Relaxed structures: Ag3Al

Films of Ag3Al with (100) faces were cut to different thicknesses. Each has the bulk's composition, and bare surfaces. The in-plane lattice was held at the bulk's, and all atoms relaxed.

The (100) surface of Ag3Al (C2/m), 4.0 Å film, relaxed in r2SCAN:
16
Lattice="4.0621 0.0026 0 0.0018 16.1261 0 0 0 15.011" pbc="T T F"
Ag 2.031 5.953 6.215
Ag 4.062 8.067 6.181
Ag 2.031 10.179 6.215
Ag 4.062 3.801 6.485
Ag 4.063 12.333 6.485
Ag 4.061 0.004 6.755
Al 2.031 1.98 7.026
Al 2.032 14.151 7.026
Al 4.062 6.09 7.985
Al 4.063 10.045 7.985
Ag 2.031 8.066 8.256
Ag 2.031 4.269 8.526
Ag 2.032 11.863 8.526
Ag 2.03 0.003 8.83
Ag 4.061 2.117 8.796
Ag 4.063 14.018 8.796

The (100) surface of Ag3Al (C2/m), 4.0 Å film, relaxed in PBEsol:
16
Lattice="4.0277 0.003 0 0.0038 15.9776 0 0 0 15.011" pbc="T T F"
Ag 2.015 5.906 6.25
Ag 4.029 7.993 6.212
Ag 2.015 10.077 6.249
Ag 4.028 3.788 6.49
Ag 4.03 12.198 6.49
Ag 4.027 0.005 6.753
Al 2.014 1.967 6.999
Al 2.016 14.016 6.999
Al 4.028 6.029 8.012
Al 4.03 9.958 8.012
Ag 2.015 7.992 8.258
Ag 2.014 4.208 8.521
Ag 2.016 11.776 8.521
Ag 2.013 0.003 8.799
Ag 4.027 2.09 8.761
Ag 4.03 13.897 8.762

The (100) surface of Ag3Al (C2/m), 6.0 Å film, relaxed in r2SCAN:
24
Lattice="4.0621 0.0026 0 0.0018 16.1261 0 0 0 17.0203" pbc="T T F"
Ag 4.061 0.005 6.283
Al 2.03 1.973 6.51
Ag 4.061 3.865 6.463
Ag 4.063 12.27 6.463
Al 2.032 14.16 6.51
Ag 2.031 5.978 6.626
Ag 4.062 8.068 6.596
Ag 2.031 10.155 6.626
Ag 2.03 0.003 8.51
Ag 4.061 1.872 8.51
Ag 2.03 3.877 8.51
Al 4.062 5.941 8.51
Ag 2.031 8.066 8.51
Al 4.062 10.195 8.51
Ag 2.032 12.256 8.51
Ag 4.063 14.263 8.51
Ag 2.031 5.978 10.394
Ag 4.062 8.068 10.425
Ag 2.031 10.155 10.394
Al 2.03 1.973 10.511
Al 2.032 14.16 10.511
Ag 4.061 3.865 10.558
Ag 4.063 12.27 10.558
Ag 4.061 0.005 10.738

The (100) surface of Ag3Al (C2/m), 6.0 Å film, relaxed in PBEsol:
24
Lattice="4.0277 0.003 0 0.0038 15.9776 0 0 0 17.0203" pbc="T T F"
Ag 4.027 0.005 6.307
Al 2.013 1.962 6.513
Ag 4.027 3.85 6.486
Ag 4.03 12.138 6.486
Al 2.016 14.022 6.513
Ag 2.014 5.928 6.633
Ag 4.029 7.994 6.612
Ag 2.015 10.057 6.634
Ag 2.013 0.004 8.51
Ag 4.026 1.856 8.51
Ag 2.013 3.839 8.51
Al 4.028 5.886 8.51
Ag 2.015 7.992 8.51
Al 4.029 10.102 8.51
Ag 2.017 12.146 8.51
Ag 0.003 14.128 8.51
Ag 2.014 5.927 10.387
Ag 4.029 7.994 10.409
Ag 2.015 10.057 10.387
Al 2.013 1.962 10.507
Ag 4.027 3.849 10.535
Ag 4.03 12.138 10.535
Al 2.016 14.022 10.507
Ag 4.027 0.005 10.714

The (100) surface of Ag3Al (C2/m), 8.0 Å film, relaxed in r2SCAN:
32
Lattice="4.0621 0.0026 0 0.0018 16.1261 0 0 0 19.0297" pbc="T T F"
Ag 4.062 8.068 6.225
Ag 2.03 5.779 6.405
Ag 2.031 10.354 6.405
Ag 4.061 3.562 6.528
Ag 4.063 12.574 6.528
Ag 4.061 0.005 6.667
Al 2.03 1.744 6.769
Al 2.032 14.39 6.769
Ag 2.031 8.067 8.04
Al 4.061 5.92 8.165
Al 4.062 10.216 8.165
Ag 2.03 3.859 8.513
Ag 2.032 12.275 8.513
Ag 4.061 1.901 8.889
Ag 4.063 14.235 8.889
Ag 2.03 0.004 8.974
Ag 2.031 6.171 10.141
Ag 4.062 8.068 10.055
Ag 2.03 9.963 10.141
Ag 4.062 4.213 10.517
Ag 4.062 11.923 10.517
Al 2.03 2.152 10.865
Al 2.031 13.982 10.865
Ag 4.061 0.005 10.99
Al 4.062 6.329 12.261
Al 4.062 9.808 12.261
Ag 2.031 8.067 12.363
Ag 2.031 4.51 12.502
Ag 2.03 11.624 12.502
Ag 4.062 2.293 12.625
Ag 4.062 13.844 12.625
Ag 2.03 0.004 12.805

The (100) surface of Ag3Al (C2/m), 8.0 Å film, relaxed in PBEsol:
32
Lattice="4.0277 0.003 0 0.0038 15.9776 0 0 0 19.0297" pbc="T T F"
Ag 4.028 7.994 6.297
Ag 2.013 5.764 6.442
Ag 2.016 10.222 6.442
Ag 4.027 3.6 6.545
Ag 4.03 12.389 6.545
Ag 4.026 0.006 6.676
Al 2.012 1.788 6.765
Al 2.017 14.198 6.765
Ag 2.015 7.993 8.12
Al 4.028 5.884 8.21
Al 4.029 10.105 8.21
Ag 2.013 3.849 8.525
Ag 2.016 12.136 8.525
Ag 4.026 1.896 8.844
Ag 4.03 14.093 8.844
Ag 2.013 0.004 8.906
Ag 4.028 7.994 10.124
Ag 2.015 6.103 10.186
Ag 2.014 9.883 10.186
Ag 4.028 4.149 10.504
Ag 4.029 11.84 10.504
Al 2.013 2.115 10.82
Al 2.016 13.871 10.82
Ag 4.026 0.006 10.91
Al 4.028 6.211 12.265
Al 4.028 9.778 12.265
Ag 2.015 7.993 12.353
Ag 2.014 4.398 12.484
Ag 2.015 11.587 12.484
Ag 4.028 2.235 12.587
Ag 4.029 13.754 12.587
Ag 2.013 0.004 12.732

The (100) surface of Ag3Al (C2/m), 10.0 Å film, relaxed in r2SCAN:
40
Lattice="4.0621 0.0026 0 0.0018 16.1261 0 0 0 21.0391" pbc="T T F"
Ag 4.061 0.006 6.46
Ag 4.061 3.896 6.469
Ag 2.03 6.001 6.516
Ag 4.062 8.069 6.547
Ag 2.031 10.134 6.516
Ag 4.062 12.242 6.469
Al 2.03 2.042 6.622
Al 2.031 14.093 6.622
Al 4.061 6.017 8.388
Al 4.062 10.121 8.388
Ag 2.03 0.004 8.492
Ag 2.03 4.036 8.529
Ag 2.031 8.067 8.503
Ag 2.031 12.099 8.529
Ag 4.061 2.004 8.583
Ag 4.062 14.133 8.583
Ag 4.061 0.006 10.52
Al 2.03 2.058 10.52
Ag 4.061 4.123 10.52
Ag 2.03 6.091 10.52
Ag 4.062 8.069 10.52
Ag 2.031 10.044 10.52
Ag 4.062 12.015 10.52
Al 2.031 14.077 10.52
Ag 2.03 0.004 12.547
Ag 4.061 2.004 12.456
Ag 2.03 4.036 12.51
Ag 2.031 8.067 12.536
Ag 2.031 12.099 12.51
Ag 4.062 14.133 12.456
Al 4.061 6.017 12.651
Al 4.062 10.121 12.651
Al 2.03 2.042 14.417
Al 2.031 14.093 14.417
Ag 2.03 6.001 14.523
Ag 4.062 8.069 14.492
Ag 2.031 10.134 14.523
Ag 4.061 0.006 14.579
Ag 4.061 3.896 14.57
Ag 4.062 12.242 14.57

The (100) surface of Ag3Al (C2/m), 10.0 Å film, relaxed in PBEsol:
40
Lattice="4.0277 0.003 0 0.0038 15.9776 0 0 0 21.0391" pbc="T T F"
Ag 4.026 0.006 6.481
Ag 4.028 3.876 6.5
Ag 4.029 12.114 6.5
Al 2.013 2.025 6.632
Ag 2.014 5.952 6.551
Ag 4.028 7.995 6.579
Ag 2.014 10.034 6.551
Al 2.015 13.962 6.632
Al 4.028 5.963 8.421
Al 4.029 10.027 8.421
Ag 2.012 0.005 8.507
Ag 2.013 3.989 8.542
Ag 2.014 7.993 8.522
Ag 2.015 11.998 8.542
Ag 4.027 1.979 8.581
Ag 4.03 14.011 8.581
Ag 4.026 0.006 10.52
Al 2.013 2.035 10.52
Ag 4.028 4.069 10.52
Ag 2.014 6.028 10.52
Ag 4.028 7.995 10.52
Ag 2.015 9.959 10.519
Ag 4.029 11.921 10.519
Al 2.016 13.952 10.519
Ag 2.012 0.005 12.532
Ag 4.027 1.979 12.458
Ag 2.013 3.989 12.497
Ag 2.014 7.993 12.517
Ag 2.015 11.998 12.497
Ag 4.03 14.011 12.458
Al 4.028 5.963 12.618
Al 4.029 10.027 12.618
Al 2.013 2.025 14.407
Al 2.015 13.962 14.407
Ag 4.028 3.876 14.539
Ag 2.014 5.952 14.488
Ag 4.028 7.995 14.46
Ag 2.014 10.035 14.488
Ag 4.029 12.114 14.539
Ag 4.026 0.006 14.558
